Relaxed structures: FeCoPdNi

A uniaxial stress strained FeCoPdNi along [100]. Positive strain is tensile. Indices refer to the conventional cell of the ordered crystal (Pmmm). On the tetragonal axes of the simpler crystal in which Fe and Co aren't told apart, [100] is of the type <100>. The atoms and the rest of the lattice relaxed, so that the only stress is the imposed one.

FeCoPdNi (Pmmm), -1% uniaxial strain along [100], spin-polarized, relaxed in PBEsol (VASP):
{"group": "Pmmm", "cell": {"a": 3.523, "b": 3.602, "c": 3.701}, "sites": [["Co", "1f", 0.5, 0.5, 0], ["Fe", "1a", 0, 0, 0], ["Ni", "1d", 0.5, 0, 0.5], ["Pd", "1g", 0, 0.5, 0.5]]}

FeCoPdNi (Pmmm), -2% uniaxial strain along [100], spin-polarized, relaxed in PBEsol (VASP):
{"group": "Pmmm", "cell": {"a": 3.488, "b": 3.623, "c": 3.711}, "sites": [["Co", "1f", 0.5, 0.5, 0], ["Fe", "1a", 0, 0, 0], ["Ni", "1d", 0.5, 0, 0.5], ["Pd", "1g", 0, 0.5, 0.5]]}

FeCoPdNi (Pmmm), -3% uniaxial strain along [100], spin-polarized, relaxed in PBEsol (VASP):
{"group": "Pmmm", "cell": {"a": 3.452, "b": 3.642, "c": 3.722}, "sites": [["Co", "1f", 0.5, 0.5, 0], ["Fe", "1a", 0, 0, 0], ["Ni", "1d", 0.5, 0, 0.5], ["Pd", "1g", 0, 0.5, 0.5]]}

FeCoPdNi (Pmmm), -3% uniaxial strain along [100], other dimensions held, spin-polarized, relaxed in PBEsol (VASP):
{"group": "Pmmm", "cell": {"a": 3.452, "b": 3.582, "c": 3.693}, "sites": [["Co", "1f", 0.5, 0.5, 0], ["Fe", "1a", 0, 0, 0], ["Ni", "1d", 0.5, 0, 0.5], ["Pd", "1g", 0, 0.5, 0.5]]}
